SrY2Te4 (P2/m)

The starting structure is a calculated one, made by putting other elements into a structure from the Materials Project or the Crystallography Open Database and relaxing it with the learned potential PET-OMat.

Structure relaxed by HSE06 in the program VASP. Relaxed separately: r2SCAN (VASP), the machine-learned potential PET-OMAD-S and SCAN (VASP).

Computing times, on virtual CPUs of a shared Intel Xeon server
Method | k-points | One run
HSE06 (VASP) | 2×3×2 | not given
r2SCAN (VASP) | 4×6×4 | not given
SCAN (VASP) | 4×6×4 | not given
TASK (GPAW) | 4×6×4 | 8.1 min on 2 CPUs
HSE12s (VASP) | 2×3×2 | not given
PET-OMAD-S | n/a | under 1 s on 1 CPU
One run is the wall time to compute the 7-atom cell from scratch, at fixed geometry with those k-points, plus any analysis of its bands, orbitals and charges, which differs between methods. Semilocal runs correct the energies, forces and stresses of HSE06 (VASP) for a coarse k-mesh, and a single run's time leaves them out.

Spin-orbit coupling is left out of the properties listed below, though the crystal holds Te. The HSE06 k-mesh is coarse, which can put its gap about 0.1 eV off.

The crystal is monoclinic (P2/m). Its primitive cell in POSCAR format:
SrY2Te4
1.0
7.5399 0 0.0003
0 4.4479 0
-2.4245 0 7.703
Sr Y Te
1 2 4
Direct
0 0 0
0 0.5 0.5
0.5 0 0.5
0.2418 0 0.7237
0.7582 0 0.2763
0.2645 0.5 0.2692
0.7355 0.5 0.7308

Sr has 6 Te at 3.28 to 3.32 Å; Y has 6 Te at 3.03 to 3.11 Å.

Property | HSE06 | r2SCAN | PET-OMAD-S | SCAN
Band gap (eV) | 1.37 | 1.07 | n/a | 1.05
Formation energy (eV/atom) | −1.764 | −1.798 | −1.512 | −1.712
Volume per atom (Å³) | 36.91 | 37.16 | 35.38 | 36.99
Bulk modulus (GPa) | 32 | 33 | 31 | n/a
Harmonic-mean electron mass (m_e) | n/a | 0.392 | n/a | n/a
Harmonic-mean hole mass (m_e) | n/a | 0.37 | n/a | n/a

In HSE06 the gap is direct; the valence edge is mainly Te p; the conduction edge is mainly Y d. Local-orbital WC in the program SIESTA disagrees on the band gap, giving 0.45 eV. PBEsol in the program GPAW disagrees on the band gap, giving 0.51 eV. GLLB-SC in the program GPAW has no result, as it didn't converge within the allowed steps.

At 0 K, PBEsol in the program GPAW finds no imaginary vibration at the zone centre.